Computed properties of Pt10CdSbSi2 (I4/mmm)

This crystal was derived from Pt5AgSi (P4/mmm) by replacing Ag by Cd, then replacing 50% of the Cd by Sb in an ordered pattern.

Structure relaxed by r2SCAN in our DFT code. Relaxed separately: the hybrid HSE06 (our DFT code) and PBEsol (our DFT code).

Computing times, on virtual CPUs of a shared AMD EPYC server
Method | k-points | One run
r2SCAN (our DFT code) | 6×6×6 | 79 s on 1 CPU
r2SCAN (VASP) | 6×6×6 | not given
PBEsol (our DFT code) | 6×6×6 | 57 s on 1 CPU
r2SCAN+rVV10+SOC (our DFT code) | 6×6×6 | 74 s on 4 CPUs
rMS-RPBEl (VASP) | 6×6×6 | not given
HSE06 (our DFT code) | 6×6×6 | 56 s on 12 CPUs
HSEsol (our DFT code) | 6×6×6 | 47 s on 12 CPUs
One run is the wall time to compute the 14-atom cell from scratch, at fixed geometry with those k-points, plus any analysis of its bands, orbitals and charges, which differs between methods.

HSE06 tends to make a metal's bands too wide and its moments too large, so a GGA is often nearer to measurement. The density of states is a broadened average over interpolated bands, and can be 20% or more from the value at the Fermi level itself.

The crystal is tetragonal (I4/mmm). Its primitive cell in extended XYZ format, in Å:
14
Lattice="-3.9586 3.9586 0 -3.9586 -3.9586 0 3.9586 0 7.1146" pbc="T T T"
Si 0 0 3.557
Si -3.959 0 3.557
Sb -1.979 -1.979 0
Cd -1.979 1.979 0
Pt 0 0 0
Pt -3.959 0 0
Pt -3.957 -1.979 2.116
Pt -3.961 1.979 2.116
Pt -0.002 1.979 4.998
Pt 0.002 -1.979 4.998
Pt -5.938 0.002 2.116
Pt -1.979 -0.002 2.116
Pt 1.979 -0.002 4.998
Pt -1.979 0.002 4.998

Formation energy (eV/atom): r2SCAN gives −0.500, HSE06 gives −0.625, PBEsol gives −0.471
Volume per atom (Å³): r2SCAN gives 15.93, HSE06 gives 15.80, PBEsol gives 15.70
Bulk modulus (GPa): HSE06 gives 220, PBEsol gives 226
Density of states within 0.4 eV of E_F (states/eV per atom): r2SCAN gives 0.29, HSE06 gives 0.21, PBEsol gives 0.32

It has no band gap in r2SCAN, and the states at the Fermi level are mainly Pt d. It has none in HSE06 or HSEsol either.

At 0 K, PBEsol finds no imaginary vibration at the zone centre. Its r2SCAN energy of mixing from Pt5CdSi and Pt5SbSi in the P4/mmm structure is −44 meV/atom.